Relaxed structures: Zr3S2Se4

Hydrostatic pressure was applied to Zr3S2Se4. The atoms and the lattice relaxed at each pressure.

Zr3S2Se4 (R3), relaxed in vdW-DF3-opt1 (Quantum ESPRESSO):
{"group": "R3", "cell": {"a": 6.421, "c": 17.962}, "sites": [["S", "3a", 0, 0, 0.0814], ["S", "3a", 0, 0, 0.7481], ["Se", "3a", 0, 0, 0.4236], ["Se", "9b", 0.0029, 0.6672, 0.9129], ["Zr", "9b", 0.0001, 0.3369, 0.3361]]}

Zr3S2Se4 (R3), relaxed in LDA (CP2K):
{"group": "R3", "cell": {"a": 6.345, "c": 17.74}, "sites": [["S", "3a", 0, 0, 0.0818], ["S", "3a", 0, 0, 0.7484], ["Se", "3a", 0, 0, 0.4248], ["Se", "9b", 0.0029, 0.6672, 0.912], ["Zr", "9b", 0.0001, 0.3371, 0.3363]]}

Zr3S2Se4 (R3), at 0.5 GPa, relaxed in r2SCAN+D3(BJ) (our DFT code):
{"group": "R3", "cell": {"a": 6.472, "c": 18.047}, "sites": [["S", "3a", 0, 0, 0.08], ["S", "3a", 0, 0, 0.7467], ["Se", "3a", 0, 0, 0.4227], ["Se", "9b", 0.0031, 0.6673, 0.914], ["Zr", "9b", 0.0001, 0.3371, 0.3362]]}

Zr3S2Se4 (R3), at 0.5 GPa, relaxed in rVV10 (our DFT code):
{"group": "R3", "cell": {"a": 6.531, "c": 18.092}, "sites": [["S", "3a", 0, 0, 0.0809], ["S", "3a", 0, 0, 0.7476], ["Se", "3a", 0, 0, 0.4242], ["Se", "9b", 0.0034, 0.6674, 0.9126], ["Zr", "9b", 0.0001, 0.3374, 0.3365]]}

Zr3S2Se4 (R3), at 0.5 GPa, relaxed in vdW-DF3-opt1 (Quantum ESPRESSO):
{"group": "R3", "cell": {"a": 6.404, "c": 17.795}, "sites": [["S", "3a", 0, 0, 0.0823], ["S", "3a", 0, 0, 0.749], ["Se", "3a", 0, 0, 0.4245], ["Se", "9b", 0.003, 0.6673, 0.912], ["Zr", "9b", 0.0001, 0.337, 0.3361]]}

Zr3S2Se4 (R3), at 0.5 GPa, relaxed in HSE06+D3 (VASP):
{"group": "R3", "cell": {"a": 6.447, "c": 18.378}, "sites": [["S", "3a", 0, 0, 0.0784], ["S", "3a", 0, 0, 0.7451], ["Se", "3a", 0, 0, 0.4214], ["Se", "9b", 0.0029, 0.6671, 0.9156], ["Zr", "9b", 0, 0.3369, 0.3361]]}

Zr3S2Se4 (R3), at 0.5 GPa, relaxed in LDA (CP2K):
{"group": "R3", "cell": {"a": 6.328, "c": 17.586}, "sites": [["S", "3a", 0, 0, 0.0827], ["S", "3a", 0, 0, 0.7494], ["Se", "3a", 0, 0, 0.4257], ["Se", "9b", 0.003, 0.6673, 0.9111], ["Zr", "9b", 0.0001, 0.3372, 0.3363]]}

Zr3S2Se4 (R3), at 1 GPa, relaxed in r2SCAN+D3(BJ) (our DFT code):
{"group": "R3", "cell": {"a": 6.457, "c": 17.891}, "sites": [["S", "3a", 0, 0, 0.0808], ["S", "3a", 0, 0, 0.7475], ["Se", "3a", 0, 0, 0.4234], ["Se", "9b", 0.0032, 0.6673, 0.9132], ["Zr", "9b", 0.0001, 0.3371, 0.3362]]}

Zr3S2Se4 (R3), at 1 GPa, relaxed in rVV10 (our DFT code):
{"group": "R3", "cell": {"a": 6.513, "c": 17.949}, "sites": [["S", "3a", 0, 0, 0.2515], ["S", "3a", 0, 0, 0.9183], ["Se", "3a", 0, 0, 0.5751], ["Se", "9b", 0.0008, 0.6702, 0.7548], ["Zr", "9b", 0.0041, 0.3335, 0.9969]]}

Zr3S2Se4 (R3), at 1 GPa, relaxed in vdW-DF3-opt1 (Quantum ESPRESSO):
{"group": "R3", "cell": {"a": 6.388, "c": 17.657}, "sites": [["S", "3a", 0, 0, 0.2501], ["S", "3a", 0, 0, 0.9169], ["Se", "3a", 0, 0, 0.5748], ["Se", "9b", 0.0007, 0.6697, 0.7555], ["Zr", "9b", 0.0037, 0.3335, 0.9972]]}

Zr3S2Se4 (R3), at 1 GPa, relaxed in HSE06+D3 (VASP):
{"group": "R3", "cell": {"a": 6.43, "c": 18.137}, "sites": [["S", "3a", 0, 0, 0.0796], ["S", "3a", 0, 0, 0.7463], ["Se", "3a", 0, 0, 0.4225], ["Se", "9b", 0.0029, 0.6671, 0.9144], ["Zr", "9b", 0.0001, 0.337, 0.3361]]}

Zr3S2Se4 (R3), at 1 GPa, relaxed in LDA (CP2K):
{"group": "R3", "cell": {"a": 6.313, "c": 17.46}, "sites": [["S", "3a", 0, 0, 0.2498], ["S", "3a", 0, 0, 0.9166], ["Se", "3a", 0, 0, 0.5737], ["Se", "9b", 0.0007, 0.6697, 0.7563], ["Zr", "9b", 0.0039, 0.3335, 0.997]]}

Zr3S2Se4 (R3), at 1.5 GPa, relaxed in r2SCAN+D3(BJ) (our DFT code):
{"group": "R3", "cell": {"a": 6.441, "c": 17.755}, "sites": [["S", "3a", 0, 0, 0.2517], ["S", "3a", 0, 0, 0.9184], ["Se", "3a", 0, 0, 0.5759], ["Se", "9b", 0.0008, 0.6699, 0.7542], ["Zr", "9b", 0.0038, 0.3334, 0.9971]]}

Zr3S2Se4 (R3), at 1.5 GPa, relaxed in rVV10 (our DFT code):
{"group": "R3", "cell": {"a": 6.497, "c": 17.829}, "sites": [["S", "3a", 0, 0, 0.0824], ["S", "3a", 0, 0, 0.7492], ["Se", "3a", 0, 0, 0.4255], ["Se", "9b", 0.0036, 0.6676, 0.9112], ["Zr", "9b", 0.0001, 0.3375, 0.3365]]}

Zr3S2Se4 (R3), at 1.5 GPa, relaxed in vdW-DF3-opt1 (Quantum ESPRESSO):
{"group": "R3", "cell": {"a": 6.372, "c": 17.54}, "sites": [["S", "3a", 0, 0, 0.2494], ["S", "3a", 0, 0, 0.9161], ["Se", "3a", 0, 0, 0.5742], ["Se", "9b", 0.0008, 0.6697, 0.7562], ["Zr", "9b", 0.0037, 0.3335, 0.9972]]}

Zr3S2Se4 (R3), at 1.5 GPa, relaxed in HSE06+D3 (VASP):
{"group": "R3", "cell": {"a": 6.414, "c": 17.938}, "sites": [["S", "3a", 0, 0, 0.2527], ["S", "3a", 0, 0, 0.9194], ["Se", "3a", 0, 0, 0.5765], ["Se", "9b", 0.0005, 0.6696, 0.7533], ["Zr", "9b", 0.0037, 0.3334, 0.9972]]}

Zr3S2Se4 (R3), at 1.5 GPa, relaxed in LDA (CP2K):
{"group": "R3", "cell": {"a": 6.298, "c": 17.352}, "sites": [["S", "3a", 0, 0, 0.0841], ["S", "3a", 0, 0, 0.7509], ["Se", "3a", 0, 0, 0.4269], ["Se", "9b", 0.0031, 0.6675, 0.9097], ["Zr", "9b", 0.0002, 0.3373, 0.3363]]}
